ZnAg2SiTe3S (P1)

ZnAg2SiTe3S was built from BeAg2SnS4 (I-4) by replacing 75% of the S by Te in an ordered pattern, then replacing Sn by Si, then replacing Be by Zn.

Method
The geometry is from PBEsol (VASP, 450 eV cutoff). Values from the hybrid HSE06 (VASP) and the machine-learned potential PET-OMat-S follow a separate relaxation.

Computing times, on virtual CPUs of a shared Intel Xeon server
Method | k-points | One run
PBEsol (VASP) | 5×5×6 | not given
r2SCAN (VASP) | 5×5×6 | not given
TASK (GPAW) | 5×5×6 | 6.9 min on 8 CPUs
HSE06 (VASP) | 3×3×3 | not given
PET-OMat-S | n/a | under 1 s on 1 CPU
One run is the wall time to compute the 8-atom cell from scratch, at fixed geometry with those k-points, plus any analysis of its bands, orbitals and charges, which differs between methods. Semilocal runs correct the energies, forces and stresses of HSE06 (VASP) for a coarse k-mesh, and a single run's time leaves them out.

Spin-orbit coupling is left out of the properties listed below, though the crystal holds Te. The formation energy's elemental references include the S8 molecule. The HSE06 k-mesh is coarse, which can put its gap about 0.05 eV off.

Properties
Property | PBEsol | HSE06 | PET-OMat-S
Band gap (eV) | 0.75 | 1.78 | n/a
Formation energy (eV/atom) | −0.205 | −0.351 | −0.255
Volume per atom (Å³) | 26.50 | 27.61 | 28.10
Bulk modulus (GPa) | 54 | n/a | 43
Harmonic-mean electron mass (m_e) | 0.100 | 0.151 | n/a
Harmonic-mean hole mass (m_e) | 0.20 | 0.29 | n/a

In PBEsol the gap is direct; the valence edge is mainly Te p and Ag d. The hybrid DSH in the program VASP has no result, as it needs a permittivity, and no sound one was reached.

Stability
At 0 K, PBEsol finds no imaginary vibration at the zone centre.

Structure
The crystal is triclinic (P1). Its primitive cell in POSCAR format:
ZnAg2SiTe3S
1.0
-3.0761 3.0778 5.7848
3.0338 -2.9247 5.677
3.1027 2.9527 -5.7014
Zn Te S Ag Si
1 3 1 2 1
Direct
0.5192 0.5094 0.0411
0.3978 0.8906 0.0335
0.1129 0.1643 0.5173
0.8649 0.3732 0.982
0.6256 0.5819 0.4731
0.964 0.9542 0.946
0.2762 0.7501 0.5049
0.7394 0.2764 0.502